Relaxed structures: Bi

Biaxial strain was applied to pure Bi in the (001) plane. Positive strain is tensile. The atoms and the rest of the lattice relaxed, so that the only stress is the imposed one.

Bi (Cmce), -1% biaxial strain in the (001) plane, relaxed in PBE (VASP):
{"group": "Cmce", "cell": {"a": 11.451, "b": 6.734, "c": 6.69}, "sites": [["Bi", "8d", 0.2053, 0, 0], ["Bi", "8f", 0, 0.1828, 0.3375]]}

Bi (Cmce), -0.5% biaxial strain in the (001) plane, relaxed in PBE (VASP):
{"group": "Cmce", "cell": {"a": 11.509, "b": 6.768, "c": 6.66}, "sites": [["Bi", "8d", 0.2048, 0, 0], ["Bi", "8f", 0, 0.1847, 0.6605]]}

Bi (Cmce), +0.5% biaxial strain in the (001) plane, relaxed in PBE (VASP):
{"group": "Cmce", "cell": {"a": 11.625, "b": 6.836, "c": 6.61}, "sites": [["Bi", "8d", 0.2039, 0, 0], ["Bi", "8f", 0, 0.1892, 0.6555]]}

Bi (Cmce), +1% biaxial strain in the (001) plane, relaxed in PBE (VASP):
{"group": "Cmce", "cell": {"a": 11.682, "b": 6.87, "c": 6.589}, "sites": [["Bi", "8d", 0.2033, 0, 0], ["Bi", "8f", 0, 0.1917, 0.3478]]}

Bi (Cmce), +1% biaxial strain in the (001) plane, other dimensions held, relaxed in PBE (VASP):
{"group": "Cmce", "cell": {"a": 11.682, "b": 6.87, "c": 6.633}, "sites": [["Bi", "8d", 0.2031, 0, 0], ["Bi", "8f", 0, 0.1918, 0.3484]]}
